Crystal record: Ag2InGaO4 (P312)

Ag2InGaO4 was modelled from Ag2InGaO4 (P-3m1) by rearranging the Ga and In atoms into a pattern of space group P312.

How was it computed?
The geometry is from r2SCAN (VASP, 520 eV cutoff) under symmetry constraints. Single-point runs followed with the hybrid HSE06 (VASP). Values from PBEsol (VASP) follow a separate relaxation.

Computing times, on virtual CPUs of a shared Intel Xeon server
Method | k-points | One run
r2SCAN (VASP) | 4×4×2 | 3 min on 4 CPUs
PBEsol (VASP) | 4×4×2 | 3.3 min on 2 CPUs
mBJ (VASP) | 4×4×2 | 4.8 min on 4 CPUs
MVS (VASP) | 4×4×2 | 7.2 min on 4 CPUs
M06-HF (VASP) | 3×3×1 | 10 min on 16 CPUs
HSE06 (VASP) | 3×3×1 | 5.5 min on 16 CPUs
One run is the wall time to compute the 24-atom cell from scratch, at fixed geometry with those k-points, plus any analysis of its bands, orbitals and charges, which differs between methods.

Optical values are for the mean permittivity over polarisations, from direct transitions, broadened by 0.1 eV or more, and lack excitons, local fields and phonons. They have a k-mesh of their own (6×6×4), which can leave them a few per cent off. For HSE06 they come from the transitions of r2SCAN, all moved by the difference between the direct gaps, which can jump by a few tenths of an eV where that gap changes its k-point or its bands. The onset of absorption is not the band gap. In tests on known crystals, it was typically 23% too low in PBEsol and 8% too low in r2SCAN, but 9% too high with the hybrid HSE06. In tests on transparent crystals, the index at 589 nm was typically 11% too high in PBEsol and 6% too high in r2SCAN, and 3 or 4% off with the hybrid HSE06.

What does the calculation predict?
Property | r2SCAN | HSE06 | PBEsol
Band gap (eV) | 0.87 | 1.81 | 0.43
Formation energy (eV/atom) | −1.341 | n/a | −1.199
Volume per atom (Å³) | 13.36 | n/a | 13.23
Onset of strong absorption (10 per μm), in eV | 3.39 | 4.24 | 2.92
Reflectance at 589 nm (%) | 17.7 | 14.7 | 21.7

In r2SCAN the gap is indirect; the valence edge is mainly Ag d and O p. M06-HF typically makes a semiconductor's gap 4.5 eV too wide. The hybrid M06-HF in the program VASP disagrees on the band gap, giving 9.53 eV.

What is known of its stability?
At 0 K, the machine-learned potential MACE-MPA-0 finds no imaginary vibration at the zone centre.

Where are the atoms?
data_Ag2InGaO4
_symmetry_space_group_name_H-M 'P312'
_symmetry_Int_Tables_number 149
_cell_length_a 5.435
_cell_length_b 5.435
_cell_length_c 12.53
_cell_angle_alpha 90
_cell_angle_beta 90
_cell_angle_gamma 120
loop_
_atom_site_label
_atom_site_fract_x
_atom_site_fract_y
_atom_site_fract_z
O1 0.3106 0.3107 0.0857
O2 0.3336 0.0223 0.5807
Ga1 0 0 0.5
Ga2 0.6667 0.3333 0.5
In1 0.3333 0.6667 0.5
Ag1 0.3274 0.3193 0.2524
Ga3 0 0 0
In2 0.6667 0.3333 0
In3 0.3333 0.6667 0